Tetragonal Pd5Li2Sb from first principles

This crystal was derived from Pd5Cu2Sb (I4/mmm) by replacing Cu by Li.

Our DFT code relaxed the cell in PBEsol, with our DFT code's soft PAW datasets, plane waves to 420 eV, Gaussian smearing of 0.1 eV. That geometry also served for the hybrid HSE06 (our DFT code). A copy was also relaxed with the machine-learned potential PET-OMat-S and r2SCAN (VASP).

Computing times, on virtual CPUs of a shared AMD EPYC server
Method | k-points | One run
PBEsol (our DFT code) | 10×10×10 | 35 s on 1 CPU
OFR2 (VASP) | 10×10×10 | not given
r2SCAN (VASP) | 10×10×10 | not given
HSE06 (our DFT code) | 8×8×8 | 50 s on 8 CPUs
PET-OMat-S | n/a | under 1 s on 1 CPU
PBEsol+DMFT (w2dynamics) | 8×8×8 | not given
One run is the wall time to compute the 8-atom cell from scratch, at fixed geometry with those k-points, plus any analysis of its bands, orbitals and charges, which differs between methods. DMFT's k-points and times are for primitive cells, which can have fewer atoms, and one run covers its bands and all the iterations of its loop.

HSE06 tends to make a metal's bands too wide and its moments too large, so a GGA is often nearer to measurement. The density of states is a broadened average over interpolated bands, and can be 20% or more from the value at the Fermi level itself.

The crystal is tetragonal, I4/mmm (No. 139), with a = 4.148 Å, c = 13.247 Å. Its sites are Li 4e (0, 0, 0.2486); Pd 2a (0, 0, 0), 8g (0, 1/2, 0.1373); Sb 2b (0, 0, 1/2).

Property | PBEsol | HSE06 | PET-OMat-S | r2SCAN
Formation energy (eV/atom) | −0.393 | n/a | −0.411 | −0.402
Volume per atom (Å³) | 14.25 | n/a | 14.97 | 14.62
Bulk modulus (GPa) | 118 | n/a | 98 | n/a
Density of states at E_F (states/eV per atom) | 0.42 | 0.32 | n/a | 0.39
Shear modulus (GPa) | 37 | n/a | 33 | n/a
Debye temperature from elasticity (K) | 271 | n/a | 256 | n/a
Highest phonon at Γ (cm⁻¹) | 441 | n/a | 415 | n/a

It has no band gap in PBEsol. It has none in HSE06 either. Dynamical mean-field theory (PBEsol+DMFT in w2dynamics; U = 5.1 eV and J = 0.7 eV on Pd d; a static U of 2 eV on Sb p) describes the paramagnet at 600 K. Such results depend on U and J, and some true Mott insulators stay metals. The paramagnet is a Fermi liquid. It has a mass enhancement of 1.0 and no large unscreened d moment.

At 0 K, PBEsol finds no imaginary vibration at the zone centre, though PET-OMat-S finds it unstable, with imaginary vibration in a supercell of 32 atoms (down to 42i cm⁻¹).